Crystal record: CaCdSi (P4/nmm)

CaCdSi was derived from CaMgSi (P4/nmm) by replacing Mg by Cd.

We optimised the atoms and lattice with plane-wave r2SCAN in our DFT code, keeping the symmetry. For comparison we relaxed it with PBEsol (our DFT code).

Computing times, on virtual CPUs of a shared AMD EPYC server
Method | k-points | One run
r2SCAN (our DFT code) | 8×8×5 | 36 s on 1 CPU
PBEsol (our DFT code) | 8×8×5 | 21 s on 1 CPU
r2SCAN+D3(BJ) (VASP) | 8×8×5 | not given
HSE06 (our DFT code) | 7×7×4 | 49 s on 4 CPUs
One run is the wall time to compute the 6-atom cell from scratch, at fixed geometry with those k-points, plus any analysis of its bands, orbitals and charges, which differs between methods.

The plasma energy is the unscreened one, from the bands' slopes on the Fermi surface, which was sampled on a fine grid of its own, and not on the k-mesh. It is not the plasmon's energy, which is shifted by transitions between bands. Among metals that have been measured, Drude fits to optical data mostly come within 10% of such values for simple and noble metals. They are up to about 40% lower for transition metals and their compounds, and lower still for strongly correlated ones. The mean over directions is a root mean square, and can be far from the value in any one direction: here the values in the basal plane and along c differ by a factor of up to 1.7. The resistivity is only the part that phonons cause in a perfect, ordered crystal, by the Boltzmann equation with harmonic phonons and no thermal expansion. In tests, half of 74 compounds measured 1.1 to 2 times r2SCAN's value, or 1.2 to 2.1 times PBEsol's, in part from their defects. A quarter measured more, carbides often several times as much, and a few about a third less than was computed. The mean over directions is the inverse of the mean conductivity, and is near a polycrystal's value.

The crystal is tetragonal (P4/nmm). Its primitive cell in JSON:
{"lattice_angstrom": [[4.3686, 0.0, 0.0], [0.0, 4.3686, 0.0], [0.0, 0.0, 7.2864]], "species": ["Cd", "Cd", "Si", "Si", "Ca", "Ca"], "fractional": [[0.0, 0.0, 0.0], [0.5, 0.5, 0.0], [0.5, 0.0, 0.7588], [0.0, 0.5, 0.2412], [0.5, 0.0, 0.3368], [0.0, 0.5, 0.6632]]}

At 0 K, r2SCAN finds no imaginary vibration in a supercell of 108 atoms.

Property | Method and value
Formation energy (eV/atom) | r2SCAN gives −0.372, PBEsol gives −0.360
Volume per atom (Å³) | r2SCAN gives 23.18, PBEsol gives 22.41
Resistivity from phonons at 300 K (mean over directions), in μΩ cm | PBEsol gives 48.8
Drude plasma energy (mean over directions), in eV | r2SCAN gives 1.75, PBEsol gives 2.28

It has no band gap in r2SCAN, and the states at the Fermi level are mainly Si p and Ca d. It has none in HSE06 either.